Relaxed structures: HgSe

One point defect at a time was put into strained HgSe: Hg vacancy; H interstitial. The perfect cell has 32 atoms. Its lattice was held, and the atoms relaxed.

HgSe (I-4m2), under -0.75% of biaxial strain in the (001) plane, relaxed in PBEsol:
{"group": "I-4m2", "cell": {"a": 4.313, "c": 6.184}, "sites": [["Hg", "2a", 0, 0, 0], ["Se", "2d", 0, 0.5, 0.75]]}

A neutral Hg vacancy in HgSe (I-4m2), under -0.75% of biaxial strain in the (001) plane, 32-atom cell, relaxed in PBEsol:
{"group": "I-42m", "cell": {"a": 12.2, "c": 12.369}, "sites": [["Hg", "2b", 0, 0, 0.5], ["Hg", "4c", 0, 0.5, 0], ["Hg", "8i", 0.2442, 0.2442, 0.0084], ["Hg", "16j", 0.0092, 0.2441, 0.2447], ["Se", "8i", 0.1119, 0.1119, 0.1125], ["Se", "8i", 0.126, 0.126, 0.6261], ["Se", "16j", 0.1257, 0.3736, 0.8741]]}

A neutral H interstitial in HgSe (I-4m2), under -0.75% of biaxial strain in the (001) plane, 32-atom cell, relaxed in PBEsol:
33
Lattice="8.6266 0 -6.1845 -8.6266 0 -6.1845 0 8.6266 -6.1845" pbc="T T T"
Hg -0.002 8.094 -18.154
Se 0.001 2.524 -14.174
Se 0.001 6.531 -13.967
Se -4.307 6.464 -13.91
Se 4.307 6.464 -13.911
Hg -4.309 4.311 -12.361
Hg 4.304 4.312 -12.362
Hg 0 4.508 -12.283
Se -2.165 4.348 -10.823
Se 2.163 4.346 -10.821
Hg -2.11 2.216 -9.265
Hg 2.113 2.214 -9.263
Hg -6.435 6.497 -9.278
Hg -2.218 6.512 -9.291
Hg 2.222 6.514 -9.294
Hg 6.438 6.496 -9.275
Se -4.298 2.195 -7.759
Se 4.301 2.194 -7.759
Se 0.002 6.486 -7.812
Se 0 2.161 -7.714
Hg -4.297 0.021 -6.273
Hg 4.295 0.02 -6.273
Hg -0.003 0.001 -6.174
Hg 0 4.337 -6.242
Se -2.174 0.01 -4.675
Se 2.172 0.011 -4.678
Se -2.148 4.382 -4.687
Se 2.146 4.38 -4.684
Se 6.395 0.049 -4.626
Se -6.396 0.05 -4.628
Hg -2.301 2.187 -3.236
Hg 2.303 2.185 -3.233
H -0.002 1.285 -0.964
